Monoclinic TaNb3Co2Ni2 from first principles

TaNb3Co2Ni2 was modelled from TaNi (P4/nmm) by replacing 75% of the Ta by Nb in an ordered pattern, then making a 2 + 2 superlattice of Ni and Co (110) planes ({100} on the underlying tetragonal axes).

We optimised the atoms and lattice with plane-wave r2SCAN in our DFT code, keeping the symmetry. For comparison we relaxed it with the hybrid HSE06 (our DFT code) and PBEsol (our DFT code).

Computing times, on virtual CPUs of a shared AMD EPYC server
Method | k-points | One run
r2SCAN (our DFT code) | 5×6×6 | 2.5 min on 2 CPUs
r2SCAN (VASP) | 5×6×6 | not given
PBEsol (our DFT code) | 5×6×6 | 3.1 min on 1 CPU
r2SCAN+rVV10 (our DFT code) | 5×6×6 | 1.7 min on 2 CPUs
HSE06 (our DFT code) | 5×6×6 | 2.4 min on 12 CPUs
One run is the wall time to compute the 16-atom cell from scratch, at fixed geometry with those k-points, plus any analysis of its bands, orbitals and charges, which differs between methods.

The properties listed below are for a state with no moment on Co or Ni. HSE06 tends to make a metal's bands too wide and its moments too large, so a GGA is often nearer to measurement. The density of states is a broadened average over interpolated bands, and can be 20% or more from the value at the Fermi level itself.

The crystal is monoclinic (Cm). Its primitive cell in POSCAR format:
TaNb3Co2Ni2
1.0
0.0073 0.004 -6.3128
3.0035 -5.494 0
-6.5537 -0.0149 0.0076
Co Ni Nb Ta
4 4 6 2
Direct
0.7531 0.6867 0.3733
0.7531 0.1866 0.3733
0.4959 0.563 0.626
0.4974 0.0637 0.6274
0.2467 0.1908 0.382
0.2467 0.6911 0.382
0.0039 0.0581 0.6162
0.0034 0.5586 0.6173
0.7448 0.9159 0.8321
0.254 0.4221 0.8439
0.7448 0.4162 0.8321
0.254 0.9218 0.8439
0.996 0.3278 0.1556
0.5051 0.8337 0.1674
0.9955 0.829 0.1581
0.5055 0.3348 0.1696

At 0 K, the machine-learned potential SevenNet-l3i5 finds no imaginary vibration at the zone centre.

Property | Method and value
Formation energy (eV/atom) | r2SCAN gives −0.041, HSE06 gives 0.063, PBEsol gives −0.127
Volume per atom (Å³) | r2SCAN gives 14.22, HSE06 gives 14.11, PBEsol gives 13.98
Density of states within 0.4 eV of E_F (states/eV per atom) | r2SCAN gives 0.83, HSE06 gives 0.49, PBEsol gives 0.87

It has no band gap in r2SCAN. It has none in HSE06 either.